Crystal record: AgLaPt2Al2 (P-3m1)

AgLaPt2Al2 was modelled from MgLaPt2Al2 (P-3m1) by replacing Mg by Ag.

How was it computed?
Structure relaxed by r2SCAN in our DFT code. Also run on that structure: RPA@r2SCAN (VASP). Relaxed separately: the hybrid HSE06 (our DFT code) and PBEsol (Quantum ESPRESSO).

Computing times, on virtual CPUs of a shared AMD EPYC server
Method | k-points | One run
r2SCAN (our DFT code) | 10×10×5 | 40 s on 1 CPU
r2SCAN (VASP) | 10×10×5 | not given
PBEsol (Quantum ESPRESSO) | 10×10×5 | not given
LAK (VASP) | 10×10×5 | not given
SCAN+rVV10 (VASP) | 10×10×5 | not given
HSE06 (our DFT code) | 8×8×4 | 47 s on 4 CPUs
RPA@r2SCAN (VASP) | n/a | not given
One run is the wall time to compute the 6-atom cell from scratch, at fixed geometry with those k-points, plus any analysis of its bands, orbitals and charges, which differs between methods. The RPA's time for a cell covers about twenty starts of its program, on the primitive cell and several k-meshes, which count as one run.

The RPA's numerical error is about 5 meV per atom in a crystal with a clear gap and 15 in one without, or at times three times that, so it doesn't resolve smaller differences. HSE06 tends to make a metal's bands too wide and its moments too large, so a GGA is often nearer to measurement. The density of states is a broadened average over interpolated bands, and can be 20% or more from the value at the Fermi level itself.

Where are the atoms?
The crystal is trigonal (P-3m1). Its primitive cell in fractional coordinates:
a, b, c = 4.356, 4.356, 7.06 Å; α, β, γ = 90°, 90°, 120°
Ag 0 0 0.5
Al 0.3333 0.6667 0.6586
Al 0.6667 0.3333 0.3414
La 0 0 0
Pt 0.3333 0.6667 0.2851
Pt 0.6667 0.3333 0.7149

What is known of its stability?
At 0 K, HSE06 finds no imaginary vibration at the zone centre.

What does the calculation predict?
Property | r2SCAN | HSE06 | PBEsol | RPA@r2SCAN
Formation energy (eV/atom) | −0.960 | −0.997 | −0.874 | −0.873
Volume per atom (Å³) | 19.34 | 19.38 | 18.84 | n/a
Bulk modulus (GPa) | n/a | 111 | n/a | n/a
Density of states at E_F (states/eV per atom) | 0.50 | 0.51 | 0.52 | n/a
Highest phonon at Γ (cm⁻¹) | n/a | 300 | n/a | n/a

It has no band gap in r2SCAN. It has none in HSE06 either.